Relaxed structures: FeCoNi

A uniaxial stress strained FeCoNi along [001]. Positive strain is tensile. Indices refer to the conventional cell of the ordered crystal (P2/m). On the hexagonal axes of the simpler crystal in which Fe and Ni aren't told apart, [001] is of the type <0001>. The atoms and the rest of the lattice relaxed, so that the only stress is the imposed one.

FeCoNi (P2/m), -1.6% uniaxial strain along [001], spin-polarized, relaxed in PBE (VASP):
{"group": "P2/m", "cell": {"a": 4.374, "b": 2.514, "c": 6.043, "beta": 90.16}, "sites": [["Co", "1a", 0, 0, 0], ["Co", "1e", 0.5, 0.5, 0], ["Fe", "2m", 0.3272, 0, 0.6698], ["Ni", "2n", 0.1697, 0.5, 0.3324]]}

FeCoNi (P2/m), -0.8% uniaxial strain along [001], spin-polarized, relaxed in PBE (VASP):
{"group": "P2/m", "cell": {"a": 4.366, "b": 2.509, "c": 6.092, "beta": 90.11}, "sites": [["Co", "1a", 0, 0, 0], ["Co", "1e", 0.5, 0.5, 0], ["Fe", "2m", 0.3271, 0, 0.6698], ["Ni", "2n", 0.1698, 0.5, 0.3324]]}

FeCoNi (P2/m), +0.8% uniaxial strain along [001], spin-polarized, relaxed in PBE (VASP):
{"group": "P2/m", "cell": {"a": 4.352, "b": 2.499, "c": 6.191, "beta": 90.0}, "sites": [["Co", "1a", 0, 0, 0], ["Co", "1e", 0.5, 0.5, 0], ["Fe", "2m", 0.3269, 0, 0.67], ["Ni", "2n", 0.1703, 0.5, 0.3324]]}

FeCoNi (P2/m), +1.6% uniaxial strain along [001], spin-polarized, relaxed in PBE (VASP):
{"group": "P2/m", "cell": {"a": 4.345, "b": 2.494, "c": 6.24, "beta": 90.05}, "sites": [["Co", "1a", 0, 0, 0], ["Co", "1e", 0.5, 0.5, 0], ["Fe", "2m", 0.3267, 0, 0.3299], ["Ni", "2n", 0.1705, 0.5, 0.6676]]}

FeCoNi (P2/m), +1.6% uniaxial strain along [001], other dimensions held, spin-polarized, relaxed in PBE (VASP):
{"group": "P2/m", "cell": {"a": 4.359, "b": 2.504, "c": 6.24, "beta": 90.06}, "sites": [["Co", "1a", 0, 0, 0], ["Co", "1e", 0.5, 0.5, 0], ["Fe", "2m", 0.3265, 0, 0.6702], ["Ni", "2n", 0.1706, 0.5, 0.3324]]}
